Relaxed structures: YLuAl2O6

Biaxial strain was applied to YLuAl2O6 in the (10-10) plane. Positive strain is tensile. The atoms and the rest of the lattice relaxed, so that the only stress is the imposed one.

YLuAl2O6 (P-3m1), unstable to distortion according to a learned potential, relaxed in PBE:
{"group": "P-3m1", "cell": {"a": 3.44, "c": 11.518}, "sites": [["Al", "2d", "1/3", "2/3", 0.2484], ["Lu", "1a", 0, 0, 0], ["O", "2c", 0, 0, 0.2484], ["O", "2d", "1/3", "2/3", 0.0896], ["O", "2d", "1/3", "2/3", 0.4073], ["Y", "1b", 0, 0, 0.5]]}

YLuAl2O6 (P-3m1), -0.8% biaxial strain in the (10-10) plane, relaxed in PBE:
{"group": "C2/m", "cell": {"a": 6.008, "b": 3.413, "c": 11.426, "beta": 90.02}, "sites": [["Al", "4i", 0.1652, 0.5, 0.2484], ["Lu", "2a", 0, 0, 0], ["O", "4i", 0.0017, 0, 0.7516], ["O", "4i", 0.1681, 0.5, 0.0893], ["O", "4i", 0.1682, 0.5, 0.4077], ["Y", "2c", 0, 0, 0.5]]}

YLuAl2O6 (P-3m1), +0.8% biaxial strain in the (10-10) plane, relaxed in PBE:
{"group": "C2/m", "cell": {"a": 5.912, "b": 3.468, "c": 11.61, "beta": 90.02}, "sites": [["Al", "4i", 0.168, 0.5, 0.7516], ["Lu", "2a", 0, 0, 0], ["O", "4i", 0.0018, 0, 0.7516], ["O", "4i", 0.1651, 0.5, 0.593], ["O", "4i", 0.1652, 0.5, 0.91], ["Y", "2c", 0, 0, 0.5]]}

YLuAl2O6 (P-3m1), +1.6% biaxial strain in the (10-10) plane, relaxed in PBE:
{"group": "C2/m", "cell": {"a": 5.866, "b": 3.496, "c": 11.703, "beta": 90.03}, "sites": [["Al", "4i", 0.1693, 0.5, 0.7516], ["Lu", "2a", 0, 0, 0], ["O", "4i", 0.0037, 0, 0.7516], ["O", "4i", 0.1636, 0.5, 0.5933], ["O", "4i", 0.1638, 0.5, 0.9097], ["Y", "2c", 0, 0, 0.5]]}

YLuAl2O6 (P-3m1), +1.6% biaxial strain in the (10-10) plane, other dimensions held, relaxed in PBE:
{"group": "C2/m", "cell": {"a": 5.959, "b": 3.496, "c": 11.703, "beta": 90.0}, "sites": [["Al", "4i", 0.1683, 0.5, 0.2484], ["Lu", "2a", 0, 0, 0], ["O", "4i", 0.0017, 0, 0.2484], ["O", "4i", 0.1652, 0.5, 0.407], ["O", "4i", 0.1654, 0.5, 0.09], ["Y", "2c", 0, 0, 0.5]]}
